Relaxed structures: Ti8GaC4

In Ti8GaC4, every Ga atom was replaced by Zn or In. Each began in the structure of Ti8GaC4, and the atoms and the lattice relaxed within its symmetry.

Ti8GaC4 (I4/m), relaxed in PBEsol (GPAW):
{"group": "I4/m", "cell": {"a": 10.475, "c": 3.088}, "sites": [["C", "8h", 0.1546, 0.6777, 0], ["Ga", "2a", 0, 0, 0], ["Ti", "8h", 0.0423, 0.3418, 0], ["Ti", "8h", 0.1463, 0.8137, 0.5]]}

Ti8ZnC4 (I4/m), relaxed in PBEsol (GPAW):
{"group": "I4/m", "cell": {"a": 10.481, "c": 3.089}, "sites": [["C", "8h", 0.1541, 0.6778, 0], ["Ti", "8h", 0.0428, 0.3414, 0], ["Ti", "8h", 0.1466, 0.8139, 0.5], ["Zn", "2a", 0, 0, 0]]}

Ti8InC4 (I4/m), relaxed in PBEsol (GPAW):
{"group": "I4/m", "cell": {"a": 10.592, "c": 3.11}, "sites": [["C", "8h", 0.1548, 0.6755, 0], ["In", "2a", 0, 0, 0], ["Ti", "8h", 0.0411, 0.3419, 0], ["Ti", "8h", 0.1496, 0.8088, 0.5]]}
